Orthorhombic CaYCo2Si from first principles

This crystal was built from CaYIr2Ga (Imm2) by replacing Ir by Co, then replacing Ga by Si.

How was it computed?
We optimised the atoms and lattice with plane-wave r2SCAN in our DFT code, keeping the symmetry. For comparison we relaxed it with the hybrid HSE06 (our DFT code), PBEsol (our DFT code) and the machine-learned potential MACE-MPA-0.

Computing times, on virtual CPUs of a shared AMD EPYC server
Method | k-points | One run
r2SCAN (our DFT code) | 11×11×11 | 2.4 min on 1 CPU
PBEsol (our DFT code) | 11×11×11 | 81 s on 1 CPU
r2SCAN (our DFT code, second run) | 11×11×11 | 86 s on 1 CPU
MS1 (VASP) | 11×11×11 | not given
HSE06 (our DFT code) | 9×9×9 | 58 s on 8 CPUs
MACE-MPA-0 | n/a | under 1 s on 1 CPU
PBEsol+DMFT (w2dynamics) | 10×10×10 | not given
One run is the wall time to compute the 5-atom cell from scratch, at fixed geometry with those k-points, plus any analysis of its bands, orbitals and charges, which differs between methods. DMFT's k-points and times are for primitive cells, which can have fewer atoms, and one run covers its bands and all the iterations of its loop.

The properties listed below are for a state with no moment on Co. HSE06 tends to make a metal's bands too wide and its moments too large, so a GGA is often nearer to measurement. The density of states is a broadened average over interpolated bands, and can be 20% or more from the value at the Fermi level itself.

Where are the atoms?
Orthorhombic, Imm2 (No. 44), with a = 3.746 Å, b = 5.480 Å, c = 8.761 Å
Ca 2a (0, 0, 0.010)
Si 2b (0, 1/2, 0.206)
Y 2a (0, 0, 0.390)
Co 4d (0, 0.234, 0.711)

What is known of its stability?
At 0 K, PBEsol finds no imaginary vibration at the zone centre.

What does the calculation predict?
Property | r2SCAN | HSE06 | PBEsol | MACE-MPA-0
Formation energy (eV/atom) | −0.243 | −0.081 | −0.375 | −0.354
Volume per atom (Å³) | 17.99 | 18.01 | 17.38 | 17.77
Bulk modulus (GPa) | 80 | 80 | 85 | 84
Density of states at E_F (states/eV per atom) | 0.52 | 0.37 | 0.68 | n/a
Shear modulus (GPa) | 35 | 32 | 37 | 39
Debye temperature from elasticity (K) | 336 | 321 | 342 | 352
Highest phonon at Γ (cm⁻¹) | n/a | 427 | 402 | 292

It has no band gap in r2SCAN. It has none in HSE06 either. Dynamical mean-field theory (PBEsol+DMFT in w2dynamics; U = 7.3 eV and J = 0.88 eV on Co d) describes the paramagnet at 600 K. Such results depend on U and J. The paramagnet is a Fermi liquid. It has a mass enhancement of 1.3 and no large unscreened d moment.